Computed properties of BaSc2TiO6 (Imm2)

The starting structure is that of GdScO3 (Pnma), with Gd replaced by equal parts of Ba and Ti in one ordered arrangement.

How was it computed?
The geometry is from PBEsol (VASP, 520 eV cutoff) under symmetry constraints. Single-point runs followed with the hybrid HSE06 (VASP) and PBE+U (Quantum ESPRESSO; U = 2 eV on Ti 3d with atomic projectors).

Computing times, on virtual CPUs of a shared server
Method | k-points | One run
PBEsol (VASP) | 6×6×6 | not given
PBE+U (Quantum ESPRESSO) | 6×6×6 | 7.8 min on 1 CPU
r2SCAN (VASP) | 6×6×6 | not given
HSE06 (VASP) | 3×3×3 | not given
One run is the wall time to compute the 10-atom cell from scratch, at fixed geometry with those k-points, plus any analysis of its bands, orbitals and charges, which differs between methods.

Where are the atoms?
{"space_group": "Imm2 (No. 44)", "abc_angstrom": [5.952, 7.724, 5.468], "angles": [90, 90, 90], "sites": [["O", "8e", 0.2057, 0.1743, 0.4523], ["O", "2a", 0, 0, 0.9738], ["O", "2b", 0.5, 0, 0.1732], ["Sc", "4d", 0, 0.2551, 0.7488], ["Ti", "2a", 0, 0, 0.3128], ["Ba", "2b", 0, 0.5, 0.2334]]}

Ba has 5 O at 2.41 to 2.69 Å; Sc has 6 O at 1.94 to 2.32 Å; Ti has 5 O at 1.85 to 1.97 Å.

What does the calculation predict?
Property | Method and value
Band gap (eV) | PBEsol gives 2.74, HSE06 gives 4.43, PBE+U gives 3.01
Formation energy (eV/atom) | PBEsol gives −3.278
Volume per atom (Å³) | PBEsol gives 12.57
Mean static permittivity | PBEsol gives 20.9
Bulk modulus (GPa) | PBEsol gives 137
Harmonic-mean electron mass (m_e) | PBEsol gives 3.289

In PBEsol the gap is indirect; the valence edge is mainly O p; the conduction edge is mainly Ti d.

What is known of its stability?
At 0 K, PBEsol finds no imaginary vibration at the zone centre.